Relaxed structures: Mn2PI

A uniaxial stress strained Mn2PI along [100]. Positive strain is tensile. Indices refer to the conventional cell of the ordered crystal (Cm). On the hexagonal axes of the simpler crystal in which P and I aren't told apart, [100] is of the type <10-10>. The atoms and the rest of the lattice relaxed, so that the only stress is the imposed one.

Mn2PI (Cm), -1% uniaxial strain along [100], spin-polarized, relaxed in PBE (VASP):
{"group": "Cm", "cell": {"a": 6.618, "b": 3.839, "c": 6.739, "beta": 108.52}, "sites": [["I", "2a", 0.4628, 0.5, 0.4975], ["Mn", "2a", 0.2305, 0, 0.1557], ["Mn", "2a", 0.2964, 0.5, 0.8469], ["P", "2a", 0.0103, 0.5, 0.9998]]}

Mn2PI (Cm), -2% uniaxial strain along [100], spin-polarized, relaxed in PBE (VASP):
{"group": "Cm", "cell": {"a": 6.551, "b": 3.847, "c": 6.741, "beta": 108.51}, "sites": [["I", "2a", 0.4705, 0.5, 0.4983], ["Mn", "2a", 0.2276, 0, 0.1565], ["Mn", "2a", 0.2938, 0.5, 0.8455], ["P", "2a", 0.0081, 0.5, 0.9998]]}

Mn2PI (Cm), -3% uniaxial strain along [100], spin-polarized, relaxed in PBE (VASP):
{"group": "Cm", "cell": {"a": 6.484, "b": 3.859, "c": 6.73, "beta": 108.51}, "sites": [["I", "2a", 0.492, 0.5, 0.4996], ["Mn", "2a", 0.2193, 0, 0.1571], ["Mn", "2a", 0.2865, 0.5, 0.8434], ["P", "2a", 0.0022, 0.5, 0.9999]]}

Mn2PI (Cm), -3% uniaxial strain along [100], other dimensions held, spin-polarized, relaxed in PBE (VASP):
{"group": "Cm", "cell": {"a": 6.485, "b": 3.83, "c": 6.715, "beta": 108.08}, "sites": [["I", "2a", 0.4925, 0.5, 0.4994], ["Mn", "2a", 0.2186, 0, 0.1576], ["Mn", "2a", 0.2868, 0.5, 0.8429], ["P", "2a", 0.0021, 0.5, 0]]}
